Relaxed structures: SiO2

In SiO2, every Si atom was replaced by C or Ge. Each began in the structure of SiO2, and the atoms and the lattice relaxed within its symmetry.

SiO2 (P6322), relaxed in PBE (VASP):
{"group": "P6_322", "cell": {"a": 5.113, "c": 8.629}, "sites": [["O", "2c", "1/3", "2/3", 0.25], ["O", "6g", 0, 0.4207, 0], ["Si", "4f", "1/3", "2/3", 0.0628]]}

CO2 (P6322), unstable to distortion according to a learned potential, relaxed in PBE (VASP):
{"group": "P6_322", "cell": {"a": 4.118, "c": 7.324}, "sites": [["C", "4f", "1/3", "2/3", 0.0627], ["O", "2c", "1/3", "2/3", 0.25], ["O", "6g", 0, 0.3567, 0]]}
